Relaxed structures: Fe2Si

In Fe2Si, every Fe atom was replaced by Co, Mo or Ru. Each began in the structure of Fe2Si, and the atoms and the lattice relaxed within its symmetry.

Fe2Si (P-62m), spin-polarized, relaxed in r2SCAN (VASP):
{"group": "P-62m", "cell": {"a": 6.333, "c": 2.991}, "sites": [["Fe", "3f", 0, 0.3919, 0], ["Fe", "3g", 0, 0.7319, 0.5], ["Si", "1a", 0, 0, 0], ["Si", "2d", "1/3", "2/3", 0.5]]}

Fe2Si (P-62m), spin-polarized, relaxed in TM (VASP):
{"group": "P-62m", "cell": {"a": 6.352, "c": 2.897}, "sites": [["Fe", "3f", 0, 0.3871, 0], ["Fe", "3g", 0, 0.7255, 0.5], ["Si", "1a", 0, 0, 0], ["Si", "2d", "1/3", "2/3", 0.5]]}

Co2Si (P-62m), spin-polarized, relaxed in r2SCAN (VASP):
{"group": "P-62m", "cell": {"a": 6.489, "c": 2.638}, "sites": [["Co", "3f", 0, 0.3756, 0], ["Co", "3g", 0, 0.7073, 0.5], ["Si", "1a", 0, 0, 0], ["Si", "2d", "1/3", "2/3", 0.5]]}

Co2Si (P-62m), spin-polarized, relaxed in PBEsol (VASP):
{"group": "P-62m", "cell": {"a": 6.491, "c": 2.559}, "sites": [["Co", "3f", 0, 0.3726, 0], ["Co", "3g", 0, 0.7068, 0.5], ["Si", "1a", 0, 0, 0], ["Si", "2d", "1/3", "2/3", 0.5]]}

Mo2Si (P-62m), relaxed in r2SCAN (VASP):
{"group": "P-62m", "cell": {"a": 6.894, "c": 3.188}, "sites": [["Mo", "3f", 0, 0.3964, 0], ["Mo", "3g", 0, 0.7341, 0.5], ["Si", "1a", 0, 0, 0], ["Si", "2d", "1/3", "2/3", 0.5]]}

Mo2Si (P-62m), relaxed in PBEsol (VASP):
{"group": "P-62m", "cell": {"a": 6.889, "c": 3.144}, "sites": [["Mo", "3f", 0, 0.3951, 0], ["Mo", "3g", 0, 0.7322, 0.5], ["Si", "1a", 0, 0, 0], ["Si", "2d", "1/3", "2/3", 0.5]]}

Ru2Si (P-62m), relaxed in r2SCAN (VASP):
{"group": "P-62m", "cell": {"a": 6.988, "c": 2.779}, "sites": [["Ru", "3f", 0, 0.3824, 0], ["Ru", "3g", 0, 0.7167, 0.5], ["Si", "1a", 0, 0, 0], ["Si", "2d", "1/3", "2/3", 0.5]]}

Ru2Si (P-62m), relaxed in PBEsol (VASP):
{"group": "P-62m", "cell": {"a": 6.984, "c": 2.75}, "sites": [["Ru", "3f", 0, 0.3725, 0], ["Ru", "3g", 0, 0.7066, 0.5], ["Si", "1a", 0, 0, 0], ["Si", "2d", "1/3", "2/3", 0.5]]}

Ru2Si (P-62m), relaxed in TM (VASP):
{"group": "P-62m", "cell": {"a": 6.998, "c": 2.759}, "sites": [["Ru", "3f", 0, 0.3771, 0], ["Ru", "3g", 0, 0.7112, 0.5], ["Si", "1a", 0, 0, 0], ["Si", "2d", "1/3", "2/3", 0.5]]}

Mo2Si (P-62m), held on the lattice of Fe2Si, relaxed in r2SCAN (VASP):
{"group": "P-62m", "cell": {"a": 6.333, "c": 2.991}, "sites": [["Mo", "3f", 0, 0.4001, 0], ["Mo", "3g", 0, 0.7355, 0.5], ["Si", "1a", 0, 0, 0], ["Si", "2d", "1/3", "2/3", 0.5]]}

Mo2Si (P-62m), held on the lattice of Fe2Si, relaxed in PBEsol (VASP):
{"group": "P-62m", "cell": {"a": 6.382, "c": 2.847}, "sites": [["Mo", "3f", 0, 0.3955, 0], ["Mo", "3g", 0, 0.7299, 0.5], ["Si", "1a", 0, 0, 0], ["Si", "2d", "1/3", "2/3", 0.5]]}
